Crystal record: CrWRh10 (Cm)

This crystal was derived from CrCo5 (Amm2) by replacing 50% of the Cr by W in an ordered pattern, then replacing Co by Rh.

How was it computed?
We optimised the atoms and lattice with plane-wave PBEsol in our DFT code, keeping the symmetry. We then ran the hybrid HSE06 (our DFT code) on the result. For comparison we relaxed it with the machine-learned potential PET-OMat-S.

Computing times, on virtual CPUs of a shared AMD EPYC server
Method | k-points | One run
PBEsol (our DFT code) | 8×8×5 | 1.7 min on 2 CPUs
r2SCAN (VASP) | 8×8×5 | not given
HSE06 (our DFT code) | 8×8×5 | 2.8 min on 12 CPUs
PET-OMat-S | n/a | under 1 s on 1 CPU
One run is the wall time to compute the 12-atom cell from scratch, at fixed geometry with those k-points, plus any analysis of its bands, orbitals and charges, which differs between methods.

The properties listed below are for a state with no moment on Cr. HSE06 tends to make a metal's bands too wide and its moments too large, so a GGA is often nearer to measurement. The density of states is a broadened average over interpolated bands, and can be 20% or more from the value at the Fermi level itself.

Where are the atoms?
The crystal is monoclinic, Cm (No. 8), with a = 5.386 Å, b = 8.597 Å, c = 7.114 Å, β = 100.9°. Its sites are W 2a (0.000, 0, 0.000); Cr 2a (0.499, 0, 0.998); Rh 2a (0.831, 0, 0.332), 2a (0.335, 0, 0.329), 2a (0.171, 0, 0.676), 2a (0.668, 0, 0.677), 4b (0.445, 0.248, 0.781), 4b (0.278, 0.250, 0.112), 4b (0.112, 0.249, 0.447).

What is known of its stability?
At 0 K, PET-OMat-S finds no imaginary vibration in a supercell of 48 atoms.

What does the calculation predict?
Property | Method and value
Formation energy (eV/atom) | PBEsol gives −0.110, PET-OMat-S gives −0.105
Volume per atom (Å³) | PBEsol gives 13.48, PET-OMat-S gives 14.02
Bulk modulus (GPa) | PET-OMat-S gives 250
Density of states within 0.4 eV of E_F (states/eV per atom) | PBEsol gives 1.10, HSE06 gives 0.76

It has no band gap in PBEsol, and the states at the Fermi level are mainly Rh d. It has none in HSE06 either.